Relaxed structures: GaP

In GaP, one Ga atom in 16 was replaced by Si, Zn or Ge. All runs used one cell of 32 atoms, in which the atoms and the lattice relaxed.

Zn substituting for Ga in GaP (F-43m), 1 in 16, relaxed in PBE (VASP):
{"group": "I-43m", "cell": {"a": 11.001}, "sites": [["Ga", "6b", 0, 0, 0.5], ["Ga", "24g", 0.0019, 0.2493, 0.2493], ["P", "8c", 0.1244, 0.1244, 0.1244], ["P", "24g", 0.1246, 0.1246, 0.6256], ["Zn", "2a", 0, 0, 0]]}
